Relaxed structures: ZrSi3O8

Hydrostatic pressure was applied to ZrSi3O8. The atoms and the lattice relaxed at each pressure.

ZrSi3O8 (R3m), at 0.5 GPa, relaxed in PBE (VASP):
{"group": "R3m", "cell": {"a": 5.459, "c": 28.077}, "sites": [["O", "3a", 0, 0, 0.1753], ["O", "3a", 0, 0, 0.6916], ["O", "9b", 0.0003, 0.5002, 0.4332], ["O", "9b", 0.1767, 0.3534, 0.2788], ["Si", "3a", 0, 0, 0.1175], ["Si", "3a", 0, 0, 0.6343], ["Si", "3a", 0, 0, 0.7492], ["Zr", "3a", 0, 0, 0.2461]]}

ZrSi3O8 (R3m), at 1 GPa, relaxed in PBE (VASP):
{"group": "R3m", "cell": {"a": 5.45, "c": 28.054}, "sites": [["O", "3a", 0, 0, 0.3084], ["O", "3a", 0, 0, 0.8247], ["O", "9b", 0.0199, 0.5099, 0.0545], ["O", "9b", 0.1668, 0.3337, 0.9002], ["Si", "3a", 0, 0, 0.2508], ["Si", "3a", 0, 0, 0.3657], ["Si", "3a", 0, 0, 0.8826], ["Zr", "3a", 0, 0, 0.7539]]}

ZrSi3O8 (R3m), at 1.5 GPa, relaxed in PBE (VASP):
{"group": "R3m", "cell": {"a": 5.44, "c": 28.032}, "sites": [["O", "3a", 0, 0, 0.3084], ["O", "3a", 0, 0, 0.8247], ["O", "9b", 0.0197, 0.5098, 0.0544], ["O", "9b", 0.1668, 0.3336, 0.9002], ["Si", "3a", 0, 0, 0.2508], ["Si", "3a", 0, 0, 0.3657], ["Si", "3a", 0, 0, 0.8826], ["Zr", "3a", 0, 0, 0.754]]}

ZrSi3O8 (R3m), at 2 GPa, relaxed in PBE (VASP):
{"group": "R3m", "cell": {"a": 5.431, "c": 28.011}, "sites": [["O", "3a", 0, 0, 0.1752], ["O", "3a", 0, 0, 0.6916], ["O", "9b", 0.0003, 0.5002, 0.4331], ["O", "9b", 0.1764, 0.3528, 0.279], ["Si", "3a", 0, 0, 0.1174], ["Si", "3a", 0, 0, 0.6344], ["Si", "3a", 0, 0, 0.7492], ["Zr", "3a", 0, 0, 0.2459]]}
